Relaxed structures: SnO

Sheets with different numbers of (001) layers were taken from layered SnO, stacked as in the bulk. Each sheet stands free in vacuum, and its atoms and in-plane lattice relaxed.

SnO (P4/nmm), relaxed in vdW-DF-C09 (SIESTA):
{"group": "P4/nmm", "origin": 2, "cell": {"a": 3.863, "c": 4.744}, "sites": [["O", "2a", 0.25, 0.75, 0], ["Sn", "2c", 0.25, 0.25, 0.2468]]}

A sheet of SnO (P4/nmm), 1 layer, relaxed in vdW-DF-C09 (SIESTA):
4
Lattice="3.8321 0 0 0 3.8321 0 0 0 15.3195" pbc="T T F"
Sn 1.916 0 6.461
O 0 0 7.66
O 1.916 1.916 7.66
Sn 0 1.916 8.858

A sheet of SnO (P4/nmm), 2 layers, relaxed in vdW-DF-C09 (SIESTA):
8
Lattice="3.8473 0 0 0 3.8473 0 0 0 20.0621" pbc="T T F"
Sn 1.924 0 6.456
O 0 0 7.644
O 1.924 1.924 7.644
Sn 0 1.924 8.826
Sn 1.924 0 11.236
O 0 0 12.418
O 1.924 1.924 12.418
Sn 0 1.924 13.606

A sheet of SnO (P4/nmm), 3 layers, relaxed in vdW-DF-C09 (SIESTA):
12
Lattice="3.8524 0 0 0 3.8524 0 0 0 24.8047" pbc="T T F"
Sn 1.926 0 6.448
O 0 0 7.634
O 1.926 1.926 7.634
Sn 0 1.926 8.814
Sn 1.926 0 11.228
O 0 0 12.402
O 1.926 1.926 12.402
Sn 0 1.926 13.576
Sn 1.926 0 15.99
O 0 0 17.17
O 1.926 1.926 17.17
Sn 0 1.926 18.357

A sheet of SnO (P4/nmm), 4 layers, relaxed in vdW-DF-C09 (SIESTA):
16
Lattice="3.8547 0 0 0 3.8547 0 0 0 29.5473" pbc="T T F"
Sn 1.927 0 6.442
O 0 0 7.628
O 1.927 1.927 7.628
Sn 0 1.927 8.807
Sn 1.927 0 11.22
O 0 0 12.393
O 1.927 1.927 12.393
Sn 0 1.927 13.567
Sn 1.927 0 15.98
O 0 0 17.154
O 1.927 1.927 17.154
Sn 0 1.927 18.327
Sn 1.927 0 20.74
O 0 0 21.92
O 1.927 1.927 21.92
Sn 0 1.927 23.105
